Relaxed structures: Pb6CdSTe6

Biaxial strain was applied to Pb6CdSTe6 in the (0001) plane. Positive strain is tensile. Indices refer to the conventional cell of the ordered crystal (R3m). The atoms and the rest of the lattice relaxed, so that the only stress is the imposed one.

Pb6CdSTe6 (R3m), relaxed in r2SCAN (VASP):
{"group": "R3m", "cell": {"a": 4.519, "c": 77.361}, "sites": [["Cd", "3a", 0, 0, 0.5012], ["Pb", "3a", 0, 0, 0.0716], ["Pb", "3a", 0, 0, 0.2145], ["Pb", "3a", 0, 0, 0.355], ["Pb", "3a", 0, 0, 0.6383], ["Pb", "3a", 0, 0, 0.788], ["Pb", "3a", 0, 0, 0.9311], ["S", "3a", 0, 0, 0.2848], ["Te", "3a", 0, 0, 0.1467], ["Te", "3a", 0, 0, 0.4299], ["Te", "3a", 0, 0, 0.5728], ["Te", "3a", 0, 0, 0.7134], ["Te", "3a", 0, 0, 0.8559], ["Te", "3a", 0, 0, 0.9968]]}

Pb6CdSTe6 (R3m), relaxed in PBEsol (VASP):
{"group": "R3m", "cell": {"a": 4.459, "c": 76.2}, "sites": [["Cd", "3a", 0, 0, 0.5013], ["Pb", "3a", 0, 0, 0.0717], ["Pb", "3a", 0, 0, 0.2145], ["Pb", "3a", 0, 0, 0.355], ["Pb", "3a", 0, 0, 0.6381], ["Pb", "3a", 0, 0, 0.7882], ["Pb", "3a", 0, 0, 0.9312], ["S", "3a", 0, 0, 0.2848], ["Te", "3a", 0, 0, 0.1469], ["Te", "3a", 0, 0, 0.43], ["Te", "3a", 0, 0, 0.5727], ["Te", "3a", 0, 0, 0.7134], ["Te", "3a", 0, 0, 0.8557], ["Te", "3a", 0, 0, 0.9967]]}

Pb6CdSTe6 (R3m), -1% biaxial strain in the (0001) plane, relaxed in r2SCAN (VASP):
{"group": "R3m", "cell": {"a": 4.474, "c": 78.177}, "sites": [["Cd", "3a", 0, 0, 0.5012], ["Pb", "3a", 0, 0, 0.0716], ["Pb", "3a", 0, 0, 0.2145], ["Pb", "3a", 0, 0, 0.3551], ["Pb", "3a", 0, 0, 0.6383], ["Pb", "3a", 0, 0, 0.788], ["Pb", "3a", 0, 0, 0.9311], ["S", "3a", 0, 0, 0.2848], ["Te", "3a", 0, 0, 0.1467], ["Te", "3a", 0, 0, 0.4299], ["Te", "3a", 0, 0, 0.5727], ["Te", "3a", 0, 0, 0.7134], ["Te", "3a", 0, 0, 0.8558], ["Te", "3a", 0, 0, 0.9968]]}

Pb6CdSTe6 (R3m), -1% biaxial strain in the (0001) plane, relaxed in PBEsol (VASP):
{"group": "R3m", "cell": {"a": 4.415, "c": 77.071}, "sites": [["Cd", "3a", 0, 0, 0.5013], ["Pb", "3a", 0, 0, 0.0717], ["Pb", "3a", 0, 0, 0.2145], ["Pb", "3a", 0, 0, 0.355], ["Pb", "3a", 0, 0, 0.6382], ["Pb", "3a", 0, 0, 0.7882], ["Pb", "3a", 0, 0, 0.9311], ["S", "3a", 0, 0, 0.2848], ["Te", "3a", 0, 0, 0.1468], ["Te", "3a", 0, 0, 0.4299], ["Te", "3a", 0, 0, 0.5727], ["Te", "3a", 0, 0, 0.7134], ["Te", "3a", 0, 0, 0.8557], ["Te", "3a", 0, 0, 0.9967]]}

Pb6CdSTe6 (R3m), -0.5% biaxial strain in the (0001) plane, relaxed in r2SCAN (VASP):
{"group": "R3m", "cell": {"a": 4.497, "c": 77.77}, "sites": [["Cd", "3a", 0, 0, 0.5012], ["Pb", "3a", 0, 0, 0.0716], ["Pb", "3a", 0, 0, 0.2145], ["Pb", "3a", 0, 0, 0.355], ["Pb", "3a", 0, 0, 0.6383], ["Pb", "3a", 0, 0, 0.788], ["Pb", "3a", 0, 0, 0.9311], ["S", "3a", 0, 0, 0.2848], ["Te", "3a", 0, 0, 0.1467], ["Te", "3a", 0, 0, 0.4299], ["Te", "3a", 0, 0, 0.5728], ["Te", "3a", 0, 0, 0.7134], ["Te", "3a", 0, 0, 0.8559], ["Te", "3a", 0, 0, 0.9968]]}

Pb6CdSTe6 (R3m), -0.5% biaxial strain in the (0001) plane, relaxed in PBEsol (VASP):
{"group": "R3m", "cell": {"a": 4.437, "c": 76.637}, "sites": [["Cd", "3a", 0, 0, 0.5013], ["Pb", "3a", 0, 0, 0.0717], ["Pb", "3a", 0, 0, 0.2145], ["Pb", "3a", 0, 0, 0.355], ["Pb", "3a", 0, 0, 0.6381], ["Pb", "3a", 0, 0, 0.7882], ["Pb", "3a", 0, 0, 0.9312], ["S", "3a", 0, 0, 0.2848], ["Te", "3a", 0, 0, 0.1469], ["Te", "3a", 0, 0, 0.43], ["Te", "3a", 0, 0, 0.5727], ["Te", "3a", 0, 0, 0.7134], ["Te", "3a", 0, 0, 0.8557], ["Te", "3a", 0, 0, 0.9967]]}

Pb6CdSTe6 (R3m), +0.5% biaxial strain in the (0001) plane, relaxed in r2SCAN (VASP):
{"group": "R3m", "cell": {"a": 4.542, "c": 76.96}, "sites": [["Cd", "3a", 0, 0, 0.5013], ["Pb", "3a", 0, 0, 0.0716], ["Pb", "3a", 0, 0, 0.2145], ["Pb", "3a", 0, 0, 0.355], ["Pb", "3a", 0, 0, 0.6383], ["Pb", "3a", 0, 0, 0.7881], ["Pb", "3a", 0, 0, 0.9311], ["S", "3a", 0, 0, 0.2848], ["Te", "3a", 0, 0, 0.1467], ["Te", "3a", 0, 0, 0.4299], ["Te", "3a", 0, 0, 0.5728], ["Te", "3a", 0, 0, 0.7134], ["Te", "3a", 0, 0, 0.8559], ["Te", "3a", 0, 0, 0.9968]]}

Pb6CdSTe6 (R3m), +0.5% biaxial strain in the (0001) plane, relaxed in PBEsol (VASP):
{"group": "R3m", "cell": {"a": 4.481, "c": 75.763}, "sites": [["Cd", "3a", 0, 0, 0.4987], ["Pb", "3a", 0, 0, 0.0688], ["Pb", "3a", 0, 0, 0.2118], ["Pb", "3a", 0, 0, 0.362], ["Pb", "3a", 0, 0, 0.645], ["Pb", "3a", 0, 0, 0.7855], ["Pb", "3a", 0, 0, 0.9283], ["S", "3a", 0, 0, 0.7153], ["Te", "3a", 0, 0, 0.0033], ["Te", "3a", 0, 0, 0.1442], ["Te", "3a", 0, 0, 0.2867], ["Te", "3a", 0, 0, 0.4272], ["Te", "3a", 0, 0, 0.57], ["Te", "3a", 0, 0, 0.8531]]}

Pb6CdSTe6 (R3m), +1% biaxial strain in the (0001) plane, relaxed in r2SCAN (VASP):
{"group": "R3m", "cell": {"a": 4.564, "c": 76.552}, "sites": [["Cd", "3a", 0, 0, 0.5013], ["Pb", "3a", 0, 0, 0.0716], ["Pb", "3a", 0, 0, 0.2145], ["Pb", "3a", 0, 0, 0.355], ["Pb", "3a", 0, 0, 0.6382], ["Pb", "3a", 0, 0, 0.7881], ["Pb", "3a", 0, 0, 0.9311], ["S", "3a", 0, 0, 0.2848], ["Te", "3a", 0, 0, 0.1467], ["Te", "3a", 0, 0, 0.4299], ["Te", "3a", 0, 0, 0.5728], ["Te", "3a", 0, 0, 0.7133], ["Te", "3a", 0, 0, 0.8559], ["Te", "3a", 0, 0, 0.9967]]}

Pb6CdSTe6 (R3m), +1% biaxial strain in the (0001) plane, relaxed in PBEsol (VASP):
{"group": "R3m", "cell": {"a": 4.504, "c": 75.324}, "sites": [["Cd", "3a", 0, 0, 0.4987], ["Pb", "3a", 0, 0, 0.0688], ["Pb", "3a", 0, 0, 0.2118], ["Pb", "3a", 0, 0, 0.362], ["Pb", "3a", 0, 0, 0.6451], ["Pb", "3a", 0, 0, 0.7855], ["Pb", "3a", 0, 0, 0.9283], ["S", "3a", 0, 0, 0.7153], ["Te", "3a", 0, 0, 0.0034], ["Te", "3a", 0, 0, 0.1442], ["Te", "3a", 0, 0, 0.2867], ["Te", "3a", 0, 0, 0.4272], ["Te", "3a", 0, 0, 0.57], ["Te", "3a", 0, 0, 0.8531]]}

Pb6CdSTe6 (R3m), +1% biaxial strain in the (0001) plane, other dimensions held, relaxed in r2SCAN (VASP):
{"group": "R3m", "cell": {"a": 4.564, "c": 77.366}, "sites": [["Cd", "3a", 0, 0, 0.5012], ["Pb", "3a", 0, 0, 0.0716], ["Pb", "3a", 0, 0, 0.2145], ["Pb", "3a", 0, 0, 0.355], ["Pb", "3a", 0, 0, 0.6383], ["Pb", "3a", 0, 0, 0.788], ["Pb", "3a", 0, 0, 0.9311], ["S", "3a", 0, 0, 0.2848], ["Te", "3a", 0, 0, 0.1467], ["Te", "3a", 0, 0, 0.4299], ["Te", "3a", 0, 0, 0.5728], ["Te", "3a", 0, 0, 0.7134], ["Te", "3a", 0, 0, 0.8559], ["Te", "3a", 0, 0, 0.9968]]}

Pb6CdSTe6 (R3m), +1% biaxial strain in the (0001) plane, other dimensions held, relaxed in PBEsol (VASP):
{"group": "R3m", "cell": {"a": 4.504, "c": 76.2}, "sites": [["Cd", "3a", 0, 0, 0.4987], ["Pb", "3a", 0, 0, 0.0688], ["Pb", "3a", 0, 0, 0.2118], ["Pb", "3a", 0, 0, 0.3619], ["Pb", "3a", 0, 0, 0.645], ["Pb", "3a", 0, 0, 0.7855], ["Pb", "3a", 0, 0, 0.9283], ["S", "3a", 0, 0, 0.7152], ["Te", "3a", 0, 0, 0.0033], ["Te", "3a", 0, 0, 0.1443], ["Te", "3a", 0, 0, 0.2866], ["Te", "3a", 0, 0, 0.4273], ["Te", "3a", 0, 0, 0.57], ["Te", "3a", 0, 0, 0.8531]]}
